Relaxed structures: C4H6N4O3S2

Hydrostatic pressure was applied to C4H6N4O3S2. The atoms and the lattice relaxed at each pressure.

C4H6N4O3S2 (P-1), relaxed in r2SCAN+D3(BJ):
{"group": "P-1", "cell": {"a": 5.233, "b": 8.819, "c": 9.233, "alpha": 103.99, "beta": 99.51, "gamma": 99.95}, "sites": [["C", "2i", 0.0885, 0.3464, 0.8649], ["C", "2i", 0.27, 0.3387, 0.7561], ["C", "2i", 0.3295, 0.1778, 0.5186], ["C", "2i", 0.4227, 0.8366, 0.6721], ["H", "2i", 0.0088, 0.7719, 0.1318], ["H", "2i", 0.0376, 0.1138, 0.6274], ["H", "2i", 0.0661, 0.5942, 0.1736], ["H", "2i", 0.1965, 0.419, 0.9784], ["H", "2i", 0.444, 0.1597, 0.9984], ["H", "2i", 0.4516, 0.644, 0.8868], ["N", "2i", 0.2022, 0.2038, 0.636], ["N", "2i", 0.2488, 0.0423, 0.4079], ["N", "2i", 0.3916, 0.0351, 0.2986], ["N", "2i", 0.4026, 0.7505, 0.9329], ["O", "2i", 0.0037, 0.68, 0.7241], ["O", "2i", 0.1879, 0.9643, 0.8798], ["O", "2i", 0.4641, 0.4455, 0.7669], ["S", "2i", 0.2261, 0.8091, 0.8065], ["S", "2i", 0.4044, 0.6913, 0.504]]}

C4H6N4O3S2 (P-1), relaxed in rVV10:
{"group": "P-1", "cell": {"a": 5.225, "b": 8.885, "c": 9.31, "alpha": 104.46, "beta": 99.67, "gamma": 99.98}, "sites": [["C", "2i", 0.0874, 0.3482, 0.8658], ["C", "2i", 0.2702, 0.3405, 0.7571], ["C", "2i", 0.3309, 0.1789, 0.5188], ["C", "2i", 0.4195, 0.8352, 0.6718], ["H", "2i", 0.0123, 0.7704, 0.1323], ["H", "2i", 0.0366, 0.1141, 0.6273], ["H", "2i", 0.068, 0.5916, 0.1715], ["H", "2i", 0.1974, 0.42, 0.9801], ["H", "2i", 0.443, 0.1562, 0.9967], ["H", "2i", 0.4535, 0.6459, 0.8884], ["N", "2i", 0.2024, 0.205, 0.6363], ["N", "2i", 0.2506, 0.0423, 0.4079], ["N", "2i", 0.395, 0.0352, 0.2983], ["N", "2i", 0.4014, 0.7521, 0.9353], ["O", "2i", 0.0042, 0.3234, 0.2767], ["O", "2i", 0.18, 0.9649, 0.8798], ["O", "2i", 0.4667, 0.4484, 0.7687], ["S", "2i", 0.2208, 0.8084, 0.8066], ["S", "2i", 0.4014, 0.6881, 0.5028]]}

C4H6N4O3S2 (P-1), relaxed in r2SCAN+D3(BJ)-ATM:
{"group": "P-1", "cell": {"a": 5.262, "b": 8.839, "c": 9.266, "alpha": 104.1, "beta": 99.38, "gamma": 99.92}, "sites": [["C", "2i", 0.0888, 0.3459, 0.8644], ["C", "2i", 0.2692, 0.338, 0.7556], ["C", "2i", 0.3282, 0.1773, 0.5184], ["C", "2i", 0.4251, 0.8371, 0.6719], ["H", "2i", 0.0071, 0.7722, 0.1319], ["H", "2i", 0.0377, 0.1138, 0.6271], ["H", "2i", 0.0657, 0.5955, 0.174], ["H", "2i", 0.196, 0.4188, 0.9773], ["H", "2i", 0.4448, 0.1602, 0.9996], ["H", "2i", 0.4507, 0.6439, 0.8856], ["N", "2i", 0.2015, 0.2035, 0.6356], ["N", "2i", 0.2481, 0.0422, 0.408], ["N", "2i", 0.3902, 0.035, 0.2988], ["N", "2i", 0.4028, 0.7506, 0.9314], ["O", "2i", 0.0077, 0.6811, 0.7231], ["O", "2i", 0.191, 0.9646, 0.8791], ["O", "2i", 0.4625, 0.4444, 0.7666], ["S", "2i", 0.2287, 0.8096, 0.8057], ["S", "2i", 0.407, 0.6922, 0.504]]}

C4H6N4O3S2 (P-1), relaxed in HSE06+D3(BJ):
{"group": "P-1", "cell": {"a": 5.258, "b": 8.923, "c": 9.394, "alpha": 105.65, "beta": 98.83, "gamma": 100.24}, "sites": [["C", "2i", 0.089, 0.3469, 0.864], ["C", "2i", 0.2684, 0.3382, 0.7554], ["C", "2i", 0.3266, 0.1771, 0.5186], ["C", "2i", 0.4287, 0.8371, 0.6703], ["H", "2i", 0.0087, 0.7707, 0.1343], ["H", "2i", 0.0364, 0.1139, 0.626], ["H", "2i", 0.0639, 0.5944, 0.1717], ["H", "2i", 0.1984, 0.42, 0.9765], ["H", "2i", 0.4443, 0.1564, 0.0042], ["H", "2i", 0.4503, 0.6462, 0.8798], ["N", "2i", 0.2, 0.2035, 0.6352], ["N", "2i", 0.2477, 0.0418, 0.408], ["N", "2i", 0.3886, 0.0347, 0.2998], ["N", "2i", 0.4048, 0.754, 0.9245], ["O", "2i", 0.0125, 0.6807, 0.7183], ["O", "2i", 0.1931, 0.9639, 0.8764], ["O", "2i", 0.4615, 0.4443, 0.7675], ["S", "2i", 0.2322, 0.8099, 0.802], ["S", "2i", 0.4107, 0.692, 0.5025]]}

C4H6N4O3S2 (P-1), at 4 GPa, relaxed in r2SCAN+D3(BJ):
{"group": "P-1", "cell": {"a": 5.004, "b": 8.378, "c": 8.677, "alpha": 101.14, "beta": 101.61, "gamma": 99.84}, "sites": [["C", "2i", 0.0743, 0.3445, 0.8682], ["C", "2i", 0.2672, 0.3438, 0.7591], ["C", "2i", 0.3384, 0.1822, 0.5174], ["C", "2i", 0.4003, 0.8314, 0.6775], ["H", "2i", 0.0212, 0.7811, 0.1288], ["H", "2i", 0.0308, 0.1093, 0.6276], ["H", "2i", 0.0929, 0.5967, 0.1785], ["H", "2i", 0.1796, 0.418, 0.9891], ["H", "2i", 0.4388, 0.1589, 0.9763], ["H", "2i", 0.4562, 0.6381, 0.9077], ["N", "2i", 0.2031, 0.2054, 0.637], ["N", "2i", 0.2536, 0.0427, 0.4035], ["N", "2i", 0.3989, 0.7451, 0.9578], ["N", "2i", 0.4035, 0.0357, 0.2915], ["O", "2i", 0.0329, 0.3297, 0.2615], ["O", "2i", 0.1653, 0.9657, 0.8905], ["O", "2i", 0.4674, 0.4575, 0.7698], ["S", "2i", 0.2031, 0.804, 0.8203], ["S", "2i", 0.3823, 0.6818, 0.5058]]}

C4H6N4O3S2 (P-1), at 4 GPa, relaxed in rVV10:
{"group": "P-1", "cell": {"a": 5.014, "b": 8.437, "c": 8.773, "alpha": 101.42, "beta": 101.63, "gamma": 99.71}, "sites": [["C", "2i", 0.0725, 0.3451, 0.8678], ["C", "2i", 0.2666, 0.3444, 0.7593], ["C", "2i", 0.3392, 0.1832, 0.5173], ["C", "2i", 0.3979, 0.8307, 0.6767], ["H", "2i", 0.0243, 0.7804, 0.1299], ["H", "2i", 0.03, 0.1102, 0.6269], ["H", "2i", 0.0953, 0.5955, 0.1782], ["H", "2i", 0.1784, 0.4179, 0.9889], ["H", "2i", 0.4369, 0.1559, 0.9773], ["H", "2i", 0.4589, 0.6403, 0.9084], ["N", "2i", 0.2024, 0.2064, 0.6363], ["N", "2i", 0.2552, 0.043, 0.404], ["N", "2i", 0.3993, 0.747, 0.9587], ["N", "2i", 0.4069, 0.0357, 0.2922], ["O", "2i", 0.0377, 0.3319, 0.2622], ["O", "2i", 0.1582, 0.9666, 0.8893], ["O", "2i", 0.4687, 0.4586, 0.7705], ["S", "2i", 0.1994, 0.804, 0.8195], ["S", "2i", 0.3802, 0.6796, 0.5051]]}

C4H6N4O3S2 (P-1), at 4 GPa, relaxed in r2SCAN+D3(BJ)-ATM:
{"group": "P-1", "cell": {"a": 5.014, "b": 8.397, "c": 8.694, "alpha": 101.23, "beta": 101.52, "gamma": 99.86}, "sites": [["C", "2i", 0.0746, 0.3444, 0.8681], ["C", "2i", 0.267, 0.3435, 0.7589], ["C", "2i", 0.3377, 0.182, 0.5173], ["C", "2i", 0.4013, 0.8316, 0.6773], ["H", "2i", 0.0204, 0.781, 0.1287], ["H", "2i", 0.0309, 0.1096, 0.6276], ["H", "2i", 0.0924, 0.5972, 0.1786], ["H", "2i", 0.1799, 0.418, 0.9886], ["H", "2i", 0.4393, 0.1592, 0.9769], ["H", "2i", 0.456, 0.6383, 0.9069], ["N", "2i", 0.2029, 0.2053, 0.6369], ["N", "2i", 0.2532, 0.0428, 0.4036], ["N", "2i", 0.399, 0.7451, 0.9569], ["N", "2i", 0.403, 0.0357, 0.2917], ["O", "2i", 0.0312, 0.3293, 0.2619], ["O", "2i", 0.1664, 0.9655, 0.8901], ["O", "2i", 0.4669, 0.457, 0.7696], ["S", "2i", 0.2042, 0.8042, 0.8197], ["S", "2i", 0.3835, 0.6821, 0.5059]]}

C4H6N4O3S2 (P-1), at 6 GPa, relaxed in r2SCAN+D3(BJ):
{"group": "P-1", "cell": {"a": 4.941, "b": 8.251, "c": 8.548, "alpha": 100.53, "beta": 102.29, "gamma": 99.69}, "sites": [["C", "2i", 0.0711, 0.3446, 0.8688], ["C", "2i", 0.2658, 0.3456, 0.7592], ["C", "2i", 0.3401, 0.1833, 0.517], ["C", "2i", 0.3958, 0.8304, 0.6785], ["H", "2i", 0.0206, 0.7831, 0.127], ["H", "2i", 0.0286, 0.108, 0.6275], ["H", "2i", 0.1022, 0.5985, 0.1808], ["H", "2i", 0.1757, 0.42, 0.9911], ["H", "2i", 0.4373, 0.1584, 0.9703], ["H", "2i", 0.4594, 0.6369, 0.9116], ["N", "2i", 0.2032, 0.2057, 0.6371], ["N", "2i", 0.2536, 0.0426, 0.4021], ["N", "2i", 0.3991, 0.7437, 0.9633], ["N", "2i", 0.4051, 0.0353, 0.2896], ["O", "2i", 0.0415, 0.3311, 0.2594], ["O", "2i", 0.162, 0.9676, 0.8926], ["O", "2i", 0.467, 0.4614, 0.7694], ["S", "2i", 0.1988, 0.8036, 0.823], ["S", "2i", 0.3774, 0.6793, 0.506]]}

C4H6N4O3S2 (P-1), at 6 GPa, relaxed in rVV10:
{"group": "P-1", "cell": {"a": 4.948, "b": 8.316, "c": 8.642, "alpha": 100.64, "beta": 102.34, "gamma": 99.65}, "sites": [["C", "2i", 0.0698, 0.3453, 0.8683], ["C", "2i", 0.2655, 0.3462, 0.7592], ["C", "2i", 0.3412, 0.1843, 0.5174], ["C", "2i", 0.3933, 0.8295, 0.6774], ["H", "2i", 0.0236, 0.7823, 0.128], ["H", "2i", 0.0287, 0.1084, 0.6274], ["H", "2i", 0.1038, 0.5969, 0.1802], ["H", "2i", 0.1758, 0.4199, 0.9906], ["H", "2i", 0.4353, 0.1561, 0.9713], ["H", "2i", 0.4631, 0.6389, 0.9113], ["N", "2i", 0.2033, 0.2066, 0.6371], ["N", "2i", 0.2549, 0.0432, 0.4032], ["N", "2i", 0.4002, 0.7448, 0.9637], ["N", "2i", 0.4079, 0.0358, 0.2908], ["O", "2i", 0.0466, 0.3329, 0.2597], ["O", "2i", 0.1568, 0.9683, 0.8917], ["O", "2i", 0.4682, 0.4627, 0.7692], ["S", "2i", 0.1957, 0.8034, 0.8222], ["S", "2i", 0.3754, 0.677, 0.5055]]}

C4H6N4O3S2 (P-1), at 6 GPa, relaxed in r2SCAN+D3(BJ)-ATM:
{"group": "P-1", "cell": {"a": 4.949, "b": 8.265, "c": 8.562, "alpha": 100.61, "beta": 102.2, "gamma": 99.71}, "sites": [["C", "2i", 0.0716, 0.3445, 0.8688], ["C", "2i", 0.2659, 0.3453, 0.7592], ["C", "2i", 0.3397, 0.1831, 0.517], ["C", "2i", 0.3964, 0.8306, 0.6784], ["H", "2i", 0.0196, 0.783, 0.1266], ["H", "2i", 0.0285, 0.1081, 0.6274], ["H", "2i", 0.1016, 0.599, 0.1807], ["H", "2i", 0.1761, 0.4202, 0.9908], ["H", "2i", 0.4375, 0.1584, 0.9709], ["H", "2i", 0.4594, 0.6371, 0.9111], ["N", "2i", 0.2029, 0.2056, 0.6369], ["N", "2i", 0.2535, 0.0425, 0.4022], ["N", "2i", 0.3992, 0.7438, 0.9626], ["N", "2i", 0.4049, 0.0353, 0.2897], ["O", "2i", 0.0402, 0.331, 0.2596], ["O", "2i", 0.1624, 0.9673, 0.8924], ["O", "2i", 0.4672, 0.4608, 0.7694], ["S", "2i", 0.1995, 0.8036, 0.8227], ["S", "2i", 0.3782, 0.6796, 0.506]]}

C4H6N4O3S2 (P-1), at 6 GPa, relaxed in HSE06+D3(BJ):
{"group": "P-1", "cell": {"a": 4.937, "b": 8.277, "c": 8.574, "alpha": 101.12, "beta": 102.05, "gamma": 99.78}, "sites": [["C", "2i", 0.0712, 0.345, 0.8688], ["C", "2i", 0.2658, 0.3451, 0.7594], ["C", "2i", 0.3395, 0.1832, 0.5171], ["C", "2i", 0.3968, 0.8301, 0.6775], ["H", "2i", 0.0227, 0.7823, 0.1281], ["H", "2i", 0.0284, 0.1088, 0.6272], ["H", "2i", 0.1, 0.5974, 0.1801], ["H", "2i", 0.177, 0.42, 0.9912], ["H", "2i", 0.4356, 0.1564, 0.973], ["H", "2i", 0.4597, 0.6381, 0.9091], ["N", "2i", 0.2021, 0.2059, 0.6368], ["N", "2i", 0.255, 0.0427, 0.4026], ["N", "2i", 0.401, 0.7456, 0.9602], ["N", "2i", 0.4062, 0.0358, 0.2908], ["O", "2i", 0.0383, 0.3313, 0.261], ["O", "2i", 0.1619, 0.9664, 0.891], ["O", "2i", 0.4671, 0.46, 0.7704], ["S", "2i", 0.2005, 0.8034, 0.8215], ["S", "2i", 0.38, 0.6794, 0.5055]]}
